Crystal record: Zr2SnS5Se (P3m1)

Zr2SnS5Se was built from Hf2SnS5Se (P3m1; itself made from HfS2 by substitution) by replacing Hf by Zr.

Structure relaxed by r2SCAN+D3(BJ) in our DFT code. Also run on that structure: the hybrid HSE06+D3(BJ) (VASP). Relaxed separately: rVV10 (our DFT code).

Computing times, on virtual CPUs of a shared Intel Xeon server
Method | k-points | One run
r2SCAN+D3(BJ) (our DFT code) | 10×10×2 | 3.8 min on 1 CPU
rVV10 (our DFT code) | 10×10×2 | 1.7 min on 1 CPU
r2SCAN (VASP) | 10×10×2 | not given
HSE06+D3(BJ) (VASP) | 5×5×1 | not given
DD-r2SCANH (our DFT code) | 5×5×1 | 3.6 min on 1 CPU
One run is the wall time to compute the 9-atom cell from scratch, at fixed geometry with those k-points, plus any analysis of its bands, orbitals and charges, which differs between methods. One run of DD-r2SCANH (our DFT code) leaves out the run for its permittivity.

The formation energy's elemental references include the S8 molecule.

The crystal is trigonal (P3m1). Its primitive cell in JSON:
{"lattice_angstrom": [[3.6862, 0.0, 0.0], [-1.8431, 3.1924, 0.0], [0.0, 0.0, 17.7692]], "species": ["S", "S", "S", "S", "S", "Se", "Sn", "Zr", "Zr"], "fractional": [[0.6667, 0.3333, 0.2523], [0.3333, 0.6667, 0.0847], [0.6667, 0.3333, 0.5806], [0.3333, 0.6667, 0.4137], [0.6667, 0.3333, 0.9212], [0.3333, 0.6667, 0.7517], [0.0, 0.0, 0.003], [0.0, 0.0, 0.333], [0.0, 0.0, 0.6597]]}

Property | r2SCAN+D3(BJ) | HSE06+D3(BJ) | rVV10
Band gap (eV) | 0.77 | 1.19 | 0.44
Formation energy (eV/atom) | −1.403 | n/a | −1.237
Volume per atom (Å³) | 23.23 | n/a | 23.71
Bulk modulus (GPa) | n/a | n/a | 38
Harmonic-mean electron mass (m_e) | 0.552 | n/a | 0.552

In r2SCAN+D3(BJ) the gap is indirect; the valence edge is mainly Se p and S p; the conduction edge is mainly Zr d and S p. HLE16 in the program VASP disagrees on the harmonic-mean electron mass, giving 0.821 m_e.

At 0 K, r2SCAN+D3(BJ) finds no imaginary vibration at the zone centre.